Relaxed structures: WMoTe4

One point defect at a time was put into a sheet of strained WMoTe4: W vacancy; Mo-on-W antisite. The perfect cell has 36 atoms. Its lattice was held, and the atoms relaxed.

A sheet of WMoTe4, under +0.8% of biaxial strain in its plane, relaxed in PBE:
36
Lattice="10.7271 6.1949 0 -10.7271 6.1949 0 0 0 16.6573" pbc="T T F"
Te -3.576 2.583 6.525
Te 0 2.583 6.525
Te 3.576 2.583 6.525
Te -8.939 5.676 6.526
Te -5.364 5.676 6.526
Te -1.788 5.676 6.526
Te 1.788 5.676 6.526
Te 5.364 5.676 6.526
Te 8.939 5.676 6.526
Te -3.576 8.778 6.525
Te 0 8.778 6.525
Te 3.576 8.778 6.525
W 0 0.52 8.329
Mo -5.364 3.61 8.329
Mo -1.788 3.61 8.329
Mo 1.788 3.61 8.329
Mo 5.364 3.61 8.329
W -7.151 6.715 8.329
W -3.576 6.715 8.329
W 0 6.715 8.329
W 3.576 6.715 8.329
W 7.151 6.715 8.329
Mo -1.788 9.805 8.329
Mo 1.788 9.805 8.329
Te -3.576 2.583 10.132
Te 0 2.583 10.132
Te 3.576 2.583 10.132
Te -8.939 5.676 10.131
Te -5.364 5.676 10.131
Te -1.788 5.676 10.131
Te 1.788 5.676 10.131
Te 5.364 5.676 10.131
Te 8.939 5.676 10.131
Te -3.576 8.778 10.132
Te 0 8.778 10.132
Te 3.576 8.778 10.132

A neutral Mo-on-W antisite in a sheet of WMoTe4, under +0.8% of biaxial strain in its plane, 36-atom cell, relaxed in PBE:
36
Lattice="10.7271 6.1949 0 -10.7271 6.1949 0 0 0 16.6573" pbc="T T F"
Te -3.573 2.582 6.526
Te 0 2.58 6.525
Te 3.573 2.582 6.526
Te -8.942 5.678 6.526
Te -5.363 5.674 6.527
Te -1.787 5.676 6.527
Te 1.787 5.676 6.527
Te 5.363 5.674 6.527
Te 8.942 5.678 6.526
Te -3.577 8.779 6.525
Te 0 8.782 6.525
Te 3.577 8.779 6.525
Mo 0 0.519 8.329
Mo -5.361 3.608 8.329
Mo -1.783 3.608 8.329
Mo 1.783 3.608 8.329
Mo 5.361 3.608 8.329
W -7.155 6.711 8.329
W -3.576 6.715 8.329
W 0 6.719 8.329
W 3.576 6.715 8.329
W 7.155 6.711 8.329
Mo -1.788 9.809 8.329
Mo 1.788 9.809 8.329
Te -3.573 2.582 10.132
Te 0 2.58 10.132
Te 3.573 2.582 10.132
Te -8.942 5.678 10.131
Te -5.363 5.674 10.131
Te -1.787 5.676 10.131
Te 1.787 5.676 10.131
Te 5.363 5.674 10.131
Te 8.942 5.678 10.131
Te -3.577 8.779 10.132
Te 0 8.782 10.132
Te 3.577 8.779 10.132
